Relaxed structures: SnC2Si9

Biaxial strain was applied to SnC2Si9 in the (0001) plane. Positive strain is tensile. Indices refer to the conventional cell of the ordered crystal (P3). The atoms and the rest of the lattice relaxed, so that the only stress is the imposed one.

SnC2Si9 (P3), -2% biaxial strain in the (0001) plane, relaxed in PBE (GPAW):
{"group": "P3", "cell": {"a": 6.202, "c": 6.096}, "sites": [["C", "1b", "1/3", "2/3", 0.9813], ["C", "1c", "2/3", "1/3", 0.5555], ["Si", "1a", 0, 0, 0.5581], ["Si", "1a", 0, 0, 0.9435], ["Si", "1c", "2/3", "1/3", 0.8742], ["Si", "3d", 0.0263, 0.6484, 0.0534], ["Si", "3d", 0.3787, 0.3194, 0.438], ["Sn", "1b", "1/3", "2/3", 0.6131]]}

SnC2Si9 (P3), -1% biaxial strain in the (0001) plane, relaxed in PBE (GPAW):
{"group": "P3", "cell": {"a": 6.265, "c": 6.073}, "sites": [["C", "1b", "1/3", "2/3", 0.9817], ["C", "1c", "2/3", "1/3", 0.5548], ["Si", "1a", 0, 0, 0.557], ["Si", "1a", 0, 0, 0.9443], ["Si", "1c", "2/3", "1/3", 0.8758], ["Si", "3d", 0.0274, 0.6493, 0.0528], ["Si", "3d", 0.3788, 0.319, 0.439], ["Sn", "1b", "1/3", "2/3", 0.6111]]}

SnC2Si9 (P3), +1% biaxial strain in the (0001) plane, relaxed in PBE (GPAW):
{"group": "P3", "cell": {"a": 6.391, "c": 6.031}, "sites": [["C", "1b", "1/3", "2/3", 0.9828], ["C", "1c", "2/3", "1/3", 0.5531], ["Si", "1a", 0, 0, 0.5551], ["Si", "1a", 0, 0, 0.9455], ["Si", "1c", "2/3", "1/3", 0.8781], ["Si", "3d", 0.0294, 0.6507, 0.0517], ["Si", "3d", 0.379, 0.3187, 0.4408], ["Sn", "1b", "1/3", "2/3", 0.6078]]}

SnC2Si9 (P3), +2% biaxial strain in the (0001) plane, relaxed in PBE (GPAW):
{"group": "P3", "cell": {"a": 6.455, "c": 6.012}, "sites": [["C", "1b", "1/3", "2/3", 0.9834], ["C", "1c", "2/3", "1/3", 0.5522], ["Si", "1a", 0, 0, 0.5541], ["Si", "1a", 0, 0, 0.9461], ["Si", "1c", "2/3", "1/3", 0.879], ["Si", "3d", 0.0302, 0.6513, 0.0512], ["Si", "3d", 0.3792, 0.3186, 0.4417], ["Sn", "1b", "1/3", "2/3", 0.6064]]}

SnC2Si9 (P3), +2% biaxial strain in the (0001) plane, other dimensions held, relaxed in PBE (GPAW):
{"group": "P3", "cell": {"a": 6.455, "c": 6.051}, "sites": [["C", "1b", "1/3", "2/3", 0.9831], ["C", "1c", "2/3", "1/3", 0.5524], ["Si", "1a", 0, 0, 0.5545], ["Si", "1a", 0, 0, 0.9453], ["Si", "1c", "2/3", "1/3", 0.8784], ["Si", "3d", 0.03, 0.6511, 0.0515], ["Si", "3d", 0.3792, 0.3189, 0.4415], ["Sn", "1b", "1/3", "2/3", 0.6074]]}
